Relaxed structures: CdS

Biaxial strain was applied to CdS in the (0001) plane. Positive strain is tensile. The atoms and the rest of the lattice relaxed, so that the only stress is the imposed one.

CdS (P63mc), +1% biaxial strain in the (0001) plane, relaxed in PBE (ABINIT):
{"group": "P6_3mc", "cell": {"a": 4.242, "c": 6.768}, "sites": [["Cd", "2b", "1/3", "2/3", 0.998], ["S", "2b", "1/3", "2/3", 0.379]]}

CdS (P63mc), +2% biaxial strain in the (0001) plane, relaxed in PBE (ABINIT):
{"group": "P6_3mc", "cell": {"a": 4.284, "c": 6.709}, "sites": [["Cd", "2b", "1/3", "2/3", 0.9961], ["S", "2b", "1/3", "2/3", 0.3809]]}

CdS (P63mc), +3% biaxial strain in the (0001) plane, relaxed in PBE (ABINIT):
{"group": "P6_3mc", "cell": {"a": 4.326, "c": 6.651}, "sites": [["Cd", "2b", "1/3", "2/3", 0.9942], ["S", "2b", "1/3", "2/3", 0.3828]]}

CdS (P63mc), +3% biaxial strain in the (0001) plane, other dimensions held, relaxed in PBE (ABINIT):
{"group": "P6_3mc", "cell": {"a": 4.326, "c": 6.827}, "sites": [["Cd", "2b", "1/3", "2/3", 0.9973], ["S", "2b", "1/3", "2/3", 0.3797]]}
